Mn2PdCu3O6 (C2)

The starting structure is that of Cu3V2NiO6 (C2), with V replaced by Mn, Ni replaced by Cu, and the Cu on one of its sites replaced by Pd.

Method
VASP relaxed the atoms and the lattice in PBE+U, with PBE PAW potentials (O, Mn_pv, Cu, Pd), a 520 eV cutoff, Gaussian smearing of 0.05 eV, U = 3.9 eV on Mn d and 5×5×4 k-points along the computed cell's own vectors. r2SCAN was run once at that geometry, with no U, from the same starting spins. The spins are collinear and spin–orbit coupling is left out, so no moment has an orbital part. An atom's moment is the part within a sphere round it, so the atoms' moments needn't add up to the cell's. In a test, such moments on V to Ni lay typically 0.2 to 0.4 μB from measured ordered moments. In a test, a search of spin orders like the one below ended with antiparallel spins for three in four known antiferromagnets, and with parallel ones for seven in eight ferromagnets.

Computing times, on virtual CPUs of a shared Intel Xeon server
Method | k-points | Work | Runs | Total CPU time
PBE+U (VASP) | 5×5×4 | 1 cell of 12 atoms, relaxed | 9 | 3.7 h
r2SCAN (VASP) | 5×5×4 | 1 cell of 12 atoms, fixed geometry | 1 | 31 min
A total includes any relaxation, mostly from another method's geometry, and further runs for band edges, spin states, other properties or references, whose cells and meshes can differ.

In a metal, r2SCAN tends to overstate moments. The PBE+U formation energy is against the pure elements, each relaxed by the same method but with no U on Mn. It includes the fitted corrections of Wang et al. (2021) that the Materials Project uses: −0.687 eV for each O and −1.668 eV for each Mn. In a test on known compounds, such values lay typically 0.05 eV per atom from measured enthalpies, and over 0.18 in one case of ten. It doesn't show whether the crystal is stable against other compounds.

Structure
The crystal is monoclinic, C2 (No. 5), with a = 5.157 Å, b = 9.353 Å, c = 6.176 Å, β = 108.4°. These and the sites are of the conventional cell, and the computed one has 12 atoms.

Element | Site | Position | Spin moment in PBE+U (μB) | Spin moment in r2SCAN (μB)
O | 4c | 0.3987, 0.1601, 0.1811 | 0.02 | 0.07
O | 4c | 0.3838, 0.4987, 0.1858 | −0.03 | 0.02
O | 4c | 0.1106, 0.3423, 0.8356 | −0.13 | −0.07
Mn | 2a | 0, 0.5035, 0 | 3.61 | 3.23
Mn | 2a | 0, 0.8358, 0 | 4.01 | 3.75
Cu | 2a | 0, 0.1627, 0 | 0.35 | 0.61
Cu | 2b | 0, 0.6550, 1/2 | −0.04 | −0.08
Cu | 2b | 0, 0.9860, 1/2 | −0.03 | −0.07
Pd | 2b | 0, 0.3545, 1/2 | −0.19 | −0.30

Results
Property | Method and value
Net spin moment of the 12-atom cell | PBE+U gives 7.65 μB, r2SCAN gives 7.42 μB
Formation energy | PBE+U gives −1.238 eV/atom
Volume | PBE+U gives 11.77 Å³ per atom

In PBE+U the state given has parallel spins, and no gap or one of under 0.1 eV. Its spins started with sizes of 5 μB on Mn and 1 μB on Cu. The crystal was first relaxed from a start with parallel spins, and two other patterns of signs were then tried at that geometry. The first state is the one given. The nearest other had antiparallel spins that don't cancel, with a net moment of 1.80 μB for this cell, and lay 7 meV per atom of Cu or Mn above it. So small a difference leaves the true order open. The relaxation kept the symmetry of the atoms and their starting spins. Any distortions of under 0.02 Å were then averaged out.